Crystal record: KTlCdZrS4 (I222)

KTlCdZrS4 was modelled from KTlCdSnTe4 (I222) by replacing Te by S, then replacing Sn by Zr.

Method
We optimised the atoms and lattice with plane-wave HSE06 in VASP, keeping the symmetry. We then ran SCAN (VASP) on the result. For comparison we relaxed it with r2SCAN (VASP) and the machine-learned potential PET-OMat-S+D3(BJ).

Computing times, on virtual CPUs of a shared Intel Xeon server
Method | k-points | One run
HSE06 (VASP) | 3×3×3 | not given
r2SCAN (VASP) | 5×5×5 | not given
SCAN (VASP) | 5×5×5 | not given
TASK (GPAW) | 5×5×5 | 5.5 min on 2 CPUs
TPSSh (VASP) | 3×3×3 | not given
HSE06+BSE (VASP) | 5×5×5 | not given
PET-OMat-S+D3(BJ) | n/a | under 1 s on 1 CPU
One run is the wall time to compute the 8-atom cell from scratch, at fixed geometry with those k-points, plus any analysis of its bands, orbitals and charges, which differs between methods. Semilocal runs correct the energies, forces and stresses of HSE06 (VASP) for a coarse k-mesh, and a single run's time leaves them out. The time of a method with +BSE in its name includes its semilocal bands and screening, but not the run whose gap it borrows.

A machine-learned potential finds that this structure, once disturbed, distorts and gains at least 22 meV per atom. Spin-orbit coupling is left out of the properties listed below, though the crystal holds Tl. The formation energy's elemental references include the S8 molecule. The HSE06 k-mesh is coarse, which can put its gap about 0.05 eV off.

Structure
The crystal is orthorhombic, I222 (No. 23), with a = 6.644 Å, b = 7.940 Å, c = 7.980 Å. Its sites are K 2a (0, 0, 0); Cd 2d (0, 1/2, 0); Zr 2c (0, 0, 1/2); S 8k (0.270, 0.331, 0.165); Tl 2b (1/2, 0, 0).

Stability
At 0 K, PET-OMat-S+D3(BJ) finds it unstable, with imaginary vibration in a supercell of 64 atoms (down to 25i cm⁻¹).

Properties
Property | Method and value
Band gap (eV) | HSE06 gives 3.43, r2SCAN gives 2.85, SCAN gives 2.89
Formation energy (eV/atom) | HSE06 gives −1.104, r2SCAN gives −1.206, PET-OMat-S+D3(BJ) gives −1.100
Volume per atom (Å³) | HSE06 gives 26.31, r2SCAN gives 25.86, PET-OMat-S+D3(BJ) gives 24.79
Bulk modulus (GPa) | PET-OMat-S+D3(BJ) gives 29
Harmonic-mean electron mass (m_e) | r2SCAN gives 0.852

In HSE06 the gap is direct. Excitons were added by the Bethe-Salpeter equation (HSE06+BSE, in VASP), on r2SCAN bands moved rigidly to the gap of HSE06. In tests, such excitons' binding energies lay 10 to 90% above those of published calculations. The ions are held still. In a polar crystal their screening weakens the real binding, at times severalfold if it is well under 1 eV. The equation's k-mesh and limited bands can put its refractive index 5% off, or 10% near the absorption edge. HSE06's gap is often 1 to 3 eV too narrow in a wide-gap crystal, and about 1 eV in a thin film, which puts the excitons too low by as much, and an index up to 15% too high. In HSE06+BSE, the lowest direct exciton's binding energy is 0.39 eV, the lowest bright exciton's energy is 3.04 eV and the mean refractive index at 589 nm is 2.76. The binding energy counts from the smallest direct gap, and that exciton is bright.